Crystal record: TaW6 (R-3)

The starting structure is that of W (Im-3m), with 1/7 of the W replaced by Ta in one ordered arrangement.

r2SCAN: meta-GGA DFT (VASP), gave the structure
PET-OMat-S: machine-learned potential, relaxed for itself

Computing times, on virtual CPUs of a shared Intel Xeon server
Method | k-points | One run
r2SCAN (VASP) | 13×13×13 | 2.2 min on 16 CPUs
r2SCAN+rVV10 (VASP) | 13×13×13 | 8.7 min on 4 CPUs
PET-OMat-S | n/a | under 1 s on 1 CPU
One run is the wall time to compute the 7-atom cell from scratch, at fixed geometry with those k-points, plus any analysis of its bands, orbitals and charges, which differs between methods.

The density of states is a broadened average over interpolated bands, and can be 20% or more from the value at the Fermi level itself.

Property | Method and value
Formation energy (eV/atom) | r2SCAN gives −0.053, PET-OMat-S gives −0.050
Volume per atom (Å³) | r2SCAN gives 16.20, PET-OMat-S gives 16.41
Bulk modulus (GPa) | PET-OMat-S gives 279
Density of states at E_F (states/eV per atom) | r2SCAN gives 0.34

It has no band gap in r2SCAN, and the states at the Fermi level are mainly W d.

At 0 K, PET-OMat-S finds no imaginary vibration in a supercell of 14 atoms.

Trigonal, R-3 (No. 148, hexagonal axes), with a = 11.911 Å, c = 2.769 Å
Ta 3a (0, 0, 0)
W 18f (0.2856, 0.4273, 0.002)